Relaxed structures: WSSe

Biaxial strain was applied to WSSe in the (0001) plane. Positive strain is tensile. The atoms and the rest of the lattice relaxed, so that the only stress is the imposed one.

WSSe (P-6m2), -2% biaxial strain in the (0001) plane, relaxed in PBE+D3(BJ) (VASP):
{"group": "P-6m2", "cell": {"a": 3.151, "c": 12.552}, "sites": [["S", "2g", 0, 0, 0.3744], ["Se", "2h", "1/3", "2/3", 0.1384], ["W", "1a", 0, 0, 0], ["W", "1d", "1/3", "2/3", 0.5]]}

WSSe (P-6m2), -3% biaxial strain in the (0001) plane, relaxed in PBE+D3(BJ) (VASP):
{"group": "P-6m2", "cell": {"a": 3.119, "c": 12.598}, "sites": [["S", "2g", 0, 0, 0.374], ["Se", "2h", "1/3", "2/3", 0.1389], ["W", "1a", 0, 0, 0], ["W", "1d", "1/3", "2/3", 0.5]]}

WSSe (P-6m2), -3% biaxial strain in the (0001) plane, other dimensions held, relaxed in PBE+D3(BJ) (VASP):
{"group": "P-6m2", "cell": {"a": 3.119, "c": 12.466}, "sites": [["S", "2g", 0, 0, 0.3728], ["Se", "2h", "1/3", "2/3", 0.1402], ["W", "1a", 0, 0, 0], ["W", "1d", "1/3", "2/3", 0.5]]}
